Relaxed structures: Sr3RhN3

One point defect at a time was put into Sr3RhN3: N vacancy; Rh vacancy; Sr interstitial. The perfect cell has 28 atoms. Its lattice was held, and the atoms relaxed.

Sr3RhN3 (P63/m), relaxed in r2SCAN+SOC:
{"group": "P6_3/m", "cell": {"a": 7.653, "c": 5.314}, "sites": [["N", "6h", 0.1067, 0.4028, 0.75], ["Rh", "2d", "1/3", "2/3", 0.75], ["Sr", "6h", 0.095, 0.365, 0.25]]}

A neutral N vacancy in Sr3RhN3 (P63/m), 28-atom cell, relaxed in r2SCAN:
27
Lattice="7.6526 0 0 -3.8263 6.6274 0 0 0 10.6264" pbc="T T T"
Sr -1.411 5.986 1.241
Sr -0.679 2.404 1.295
N 4.565 3.956 1.329
Sr 2.087 4.871 1.318
N 4.942 0.693 1.357
N 1.93 1.935 1.355
Rh 3.81 2.21 1.373
Sr 5.389 0.646 3.985
Sr 1.76 1.949 3.985
N -0.786 2.719 3.985
Sr 4.497 4.127 3.985
Rh 0.073 4.357 3.985
N 1.912 4.68 3.985
N 4.942 0.693 6.613
N 1.93 1.935 6.615
Rh 3.81 2.21 6.597
N 4.565 3.956 6.641
Sr -0.679 2.404 6.675
Sr 2.087 4.871 6.652
Sr -1.411 5.986 6.728
Sr 5.204 0.622 9.298
Sr 1.754 1.795 9.298
N -0.755 2.663 9.298
Sr 4.485 4.188 9.298
Rh -0.01 4.407 9.298
N 1.863 4.644 9.298
N -1.17 5.94 9.298

A neutral N vacancy in Sr3RhN3 (P63/m), 28-atom cell, relaxed in PBEsol:
27
Lattice="7.5909 0 0 -3.7954 6.5739 0 0 0 10.5132" pbc="T T T"
Sr -1.386 5.936 1.232
N 4.88 0.67 1.34
N 1.91 1.929 1.342
Sr -0.678 2.378 1.284
N 4.545 3.918 1.314
Sr 2.076 4.833 1.306
Rh 3.779 2.194 1.357
Sr 5.313 0.639 3.942
Sr 1.744 1.939 3.942
N -0.813 2.699 3.942
Sr 4.479 4.098 3.942
Rh 0.089 4.314 3.942
N 1.923 4.663 3.942
N 4.88 0.67 6.545
N 1.91 1.929 6.543
Rh 3.779 2.194 6.527
Sr -0.678 2.378 6.601
N 4.545 3.918 6.571
Sr 2.076 4.833 6.579
Sr -1.386 5.936 6.653
Sr 5.161 0.615 9.199
Sr 1.734 1.773 9.199
N -0.774 2.651 9.199
Sr 4.453 4.165 9.199
Rh -0.008 4.371 9.199
N 1.852 4.594 9.199
N -1.146 5.906 9.199

A neutral N vacancy in Sr3RhN3 (P63/m), 28-atom cell, relaxed in r2SCAN+SOC:
27
Lattice="7.653 0 0 -3.8265 6.6277 0 0 0 10.6281" pbc="T T T"
Sr -1.411 5.986 1.241
Sr -0.68 2.405 1.295
N 4.565 3.956 1.329
Sr 2.087 4.871 1.318
N 4.942 0.693 1.357
N 1.931 1.935 1.355
Rh 3.81 2.21 1.373
Sr 5.388 0.645 3.986
Sr 1.759 1.949 3.986
N -0.787 2.718 3.986
Sr 4.498 4.128 3.986
Rh 0.072 4.358 3.986
N 1.912 4.68 3.986
N 4.942 0.693 6.614
N 1.931 1.935 6.616
Rh 3.81 2.21 6.598
N 4.565 3.956 6.642
Sr -0.68 2.405 6.676
Sr 2.087 4.871 6.654
Sr -1.411 5.986 6.73
Sr 5.205 0.622 9.3
Sr 1.754 1.796 9.3
N -0.755 2.662 9.3
Sr 4.485 4.188 9.3
Rh -0.01 4.407 9.3
N 1.863 4.644 9.3
N -1.171 5.94 9.3

A neutral Rh vacancy in Sr3RhN3 (P63/m), 28-atom cell, relaxed in r2SCAN:
{"group": "P-6", "cell": {"a": 7.653, "c": 10.626}, "sites": [["N", "3j", 0.3223, 0.043, 0], ["N", "3k", 0.2631, 0.0439, 0.5], ["N", "6l", 0.0775, 0.6413, 0.2552], ["Rh", "1b", 0, 0, 0.5], ["Rh", "2h", "1/3", "2/3", 0.2642], ["Sr", "3j", 0.0439, 0.6555, 0], ["Sr", "3k", 0.0322, 0.6048, 0.5], ["Sr", "6l", 0.3135, 0.064, 0.2351]]}

A neutral Rh vacancy in Sr3RhN3 (P63/m), 28-atom cell, relaxed in PBEsol:
{"group": "P-6", "cell": {"a": 7.591, "c": 10.513}, "sites": [["N", "3j", 0.3224, 0.0422, 0], ["N", "3k", 0.261, 0.0375, 0.5], ["N", "6l", 0.0786, 0.6445, 0.2548], ["Rh", "1b", 0, 0, 0.5], ["Rh", "2h", "1/3", "2/3", 0.2631], ["Sr", "3j", 0.0443, 0.6568, 0], ["Sr", "3k", 0.0295, 0.604, 0.5], ["Sr", "6l", 0.3157, 0.0656, 0.2367]]}

A neutral Rh vacancy in Sr3RhN3 (P63/m), 28-atom cell, relaxed in r2SCAN+SOC:
{"group": "P-6", "cell": {"a": 7.653, "c": 10.628}, "sites": [["N", "3j", 0.3224, 0.043, 0], ["N", "3k", 0.2629, 0.0435, 0.5], ["N", "6l", 0.0776, 0.6415, 0.2552], ["Rh", "1b", 0, 0, 0.5], ["Rh", "2h", "1/3", "2/3", 0.2641], ["Sr", "3j", 0.0438, 0.6555, 0], ["Sr", "3k", 0.032, 0.6047, 0.5], ["Sr", "6l", 0.3136, 0.064, 0.2351]]}

A neutral Sr interstitial in Sr3RhN3 (P63/m), 28-atom cell, relaxed in r2SCAN:
{"group": "P3", "cell": {"a": 7.653, "c": 10.626}, "sites": [["N", "3d", 0.0376, 0.7726, 0.6216], ["N", "3d", 0.072, 0.7765, 0.1201], ["N", "3d", 0.4382, 0.0696, 0.3748], ["N", "3d", 0.4407, 0.0627, 0.8791], ["Rh", "1a", 0, 0, 0.1194], ["Rh", "1a", 0, 0, 0.6222], ["Rh", "1c", "2/3", "1/3", 0.3777], ["Rh", "1c", "2/3", "1/3", 0.8785], ["Sr", "1b", "1/3", "2/3", 0.0696], ["Sr", "3d", 0.0529, 0.7644, 0.8678], ["Sr", "3d", 0.07, 0.7621, 0.3725], ["Sr", "3d", 0.4181, 0.0928, 0.1285], ["Sr", "3d", 0.4288, 0.0299, 0.6251]]}

A neutral Sr interstitial in Sr3RhN3 (P63/m), 28-atom cell, relaxed in PBEsol:
{"group": "P3", "cell": {"a": 7.591, "c": 10.513}, "sites": [["N", "3d", 0.0353, 0.7715, 0.6216], ["N", "3d", 0.0732, 0.7777, 0.1209], ["N", "3d", 0.4378, 0.0698, 0.3736], ["N", "3d", 0.439, 0.0654, 0.8768], ["Rh", "1a", 0, 0, 0.121], ["Rh", "1a", 0, 0, 0.6218], ["Rh", "1c", "2/3", "1/3", 0.3768], ["Rh", "1c", "2/3", "1/3", 0.8751], ["Sr", "1b", "1/3", "2/3", 0.0882], ["Sr", "3d", 0.0585, 0.7638, 0.8689], ["Sr", "3d", 0.0692, 0.762, 0.3724], ["Sr", "3d", 0.4168, 0.0958, 0.126], ["Sr", "3d", 0.4281, 0.0299, 0.6242]]}

A neutral Sr interstitial in Sr3RhN3 (P63/m), 28-atom cell, relaxed in r2SCAN+SOC:
{"group": "P3", "cell": {"a": 7.653, "c": 10.628}, "sites": [["N", "3d", 0.0375, 0.7726, 0.6216], ["N", "3d", 0.0721, 0.7764, 0.1202], ["N", "3d", 0.4383, 0.0696, 0.3748], ["N", "3d", 0.4406, 0.0629, 0.879], ["Rh", "1a", 0, 0, 0.1196], ["Rh", "1a", 0, 0, 0.6222], ["Rh", "1c", "2/3", "1/3", 0.3776], ["Rh", "1c", "2/3", "1/3", 0.8783], ["Sr", "1b", "1/3", "2/3", 0.0707], ["Sr", "3d", 0.0532, 0.7643, 0.8679], ["Sr", "3d", 0.07, 0.7621, 0.3725], ["Sr", "3d", 0.4179, 0.0929, 0.1283], ["Sr", "3d", 0.4288, 0.0299, 0.6251]]}
